Trigonal NbReSe2Te2 from first principles

NbReSe2Te2 was derived from NbWSe2Te2 (P3m1; itself made from WSe2 by substitution) by replacing W by Re.

Method
The geometry is from PBE+D3(BJ) (VASP, 450 eV cutoff) under symmetry constraints.

Computing times, on virtual CPUs of a shared server
Method | k-points | One run
PBE+D3(BJ) (VASP) | 13×13×3 | 5.4 min on 2 CPUs
One run is the wall time to compute the 6-atom cell from scratch, at fixed geometry with those k-points, plus any analysis of its bands, orbitals and charges, which differs between methods.

A machine-learned potential finds that this structure, once disturbed, distorts and gains at least 30 meV per atom. The density of states is a broadened average over interpolated bands, and can be 20% or more from the value at the Fermi level itself. Bulk NbReSe2Te2 was computed with parallel spins. At its relaxed geometry under PBE+D3(BJ), the lower of two antiparallel starts ends within 15 meV per magnetic atom, so the true order is left open.

Structure
{"space_group": "P3m1 (No. 156)", "abc_angstrom": [3.485, 3.485, 12.744], "angles": [90, 90, 120], "sites": [["Se", "1a", 0, 0, 0.8733], ["Se", "1b", 0.3333, 0.6667, 0.3889], ["Nb", "1a", 0, 0, 0.2611], ["Te", "1a", 0, 0, 0.6121], ["Te", "1b", 0.3333, 0.6667, 0.1109], ["Re", "1b", 0.3333, 0.6667, 0.7537]]}

Properties
Property | PBE+D3(BJ)
Formation energy (eV/atom) | −0.308
Spin moment per atom (μB) | 0.02
Volume per atom (Å³) | 22.34
Density of states at E_F (states/eV per atom) | 0.79

It has no band gap in PBE+D3(BJ), and the states at the Fermi level are mainly Re d and Nb d.